Relaxed structures: Ca2MgRh2

Films of Ca2MgRh2 with (100) faces were cut to different thicknesses. Each has the bulk's composition, and bare surfaces. Indices refer to the conventional cell of the ordered crystal (P4/mbm). The in-plane lattice was held at the bulk's, and all atoms relaxed.

Ca2MgRh2 (P4/mbm), relaxed in PBEsol (VASP):
{"group": "P4/mbm", "cell": {"a": 6.93, "c": 4.314}, "sites": [["Ca", "4g", 0.1692, 0.6692, 0], ["Mg", "2b", 0, 0, 0.5], ["Rh", "4h", 0.132, 0.368, 0.5]]}

The (100) surface of Ca2MgRh2 (P4/mbm), 6.9 Å film, relaxed in r2SCAN (VASP):
10
Lattice="6.9916 0 0 0 4.3454 0 0 0 18.8109" pbc="T T F"
Ca 4.449 0 6.364
Rh 2.636 2.173 6.942
Mg 0.065 2.173 7.723
Rh 4.539 2.173 8.579
Ca 2.295 0 8.832
Ca 5.791 0 9.979
Rh 1.043 2.173 10.232
Mg 3.56 2.173 11.087
Rh 6.132 2.173 11.869
Ca 0.953 0 12.447

The (100) surface of Ca2MgRh2 (P4/mbm), 6.9 Å film, relaxed in PBEsol (VASP):
10
Lattice="6.9303 0 0 0 4.314 0 0 0 18.8109" pbc="T T F"
Ca 4.398 0 6.405
Rh 2.617 2.157 6.986
Mg 0.055 2.157 7.699
Rh 4.509 2.157 8.623
Ca 2.282 0 8.849
Ca 5.748 0 9.962
Rh 1.043 2.157 10.187
Mg 3.52 2.157 11.112
Rh 6.082 2.157 11.825
Ca 0.932 0 12.406

The (100) surface of Ca2MgRh2 (P4/mbm), 10.4 Å film, relaxed in r2SCAN (VASP):
15
Lattice="6.9916 0 0 0 4.3454 0 0 0 22.2762" pbc="T T F"
Ca 4.39 0 6.349
Rh 2.564 2.173 6.92
Mg 6.981 2.173 7.707
Rh 4.471 2.173 8.569
Ca 2.245 0 8.802
Ca 5.784 0 9.942
Rh 0.916 2.173 10.226
Mg 3.496 2.173 11.138
Rh 6.076 2.173 12.05
Ca 1.208 0 12.334
Ca 4.746 0 13.474
Rh 2.521 2.173 13.707
Mg 0.01 2.173 14.57
Rh 4.427 2.173 15.356
Ca 2.602 0 15.927

The (100) surface of Ca2MgRh2 (P4/mbm), 10.4 Å film, relaxed in PBEsol (VASP):
15
Lattice="6.9303 0 0 0 4.314 0 0 0 22.2762" pbc="T T F"
Ca 4.354 0 6.413
Rh 2.554 2.157 6.978
Mg 6.925 2.157 7.701
Rh 4.456 2.157 8.611
Ca 2.23 0 8.836
Ca 5.747 0 9.954
Rh 0.899 2.157 10.215
Mg 3.465 2.157 11.138
Rh 6.031 2.157 12.062
Ca 1.183 0 12.322
Ca 4.7 0 13.44
Rh 2.474 2.157 13.665
Mg 0.005 2.157 14.575
Rh 4.376 2.157 15.298
Ca 2.576 0 15.863

The (100) surface of Ca2MgRh2 (P4/mbm), 13.9 Å film, relaxed in r2SCAN (VASP):
20
Lattice="6.9916 0 0 0 4.3454 0 0 0 25.7414" pbc="T T F"
Ca 4.429 0 6.332
Rh 2.617 2.173 6.904
Mg 0.037 2.173 7.692
Rh 4.518 2.173 8.557
Ca 2.281 0 8.785
Ca 5.817 0 9.921
Rh 0.938 2.173 10.217
Mg 3.528 2.173 11.117
Rh 6.093 2.173 12.052
Ca 1.204 0 12.307
Ca 4.7 0 13.434
Rh 2.598 2.173 13.689
Mg 0.033 2.173 14.625
Rh 4.434 2.173 15.524
Ca 2.321 0 15.82
Ca 5.776 0 16.957
Rh 1.022 2.173 17.184
Mg 3.532 2.173 18.05
Rh 6.113 2.173 18.837
Ca 0.933 0 19.409

The (100) surface of Ca2MgRh2 (P4/mbm), 13.9 Å film, relaxed in PBEsol (VASP):
20
Lattice="6.9303 0 0 0 4.314 0 0 0 25.7414" pbc="T T F"
Ca 4.389 0 6.412
Rh 2.601 2.157 6.977
Mg 0.037 2.157 7.706
Rh 4.496 2.157 8.616
Ca 2.262 0 8.835
Ca 5.773 0 9.951
Rh 0.921 2.157 10.227
Mg 3.489 2.157 11.134
Rh 6.034 2.157 12.062
Ca 1.185 0 12.314
Ca 4.65 0 13.427
Rh 2.569 2.157 13.679
Mg 0.024 2.157 14.608
Rh 4.386 2.157 15.515
Ca 2.308 0 15.791
Ca 5.727 0 16.907
Rh 1.031 2.157 17.125
Mg 3.502 2.157 18.036
Rh 6.066 2.157 18.764
Ca 0.924 0 19.33
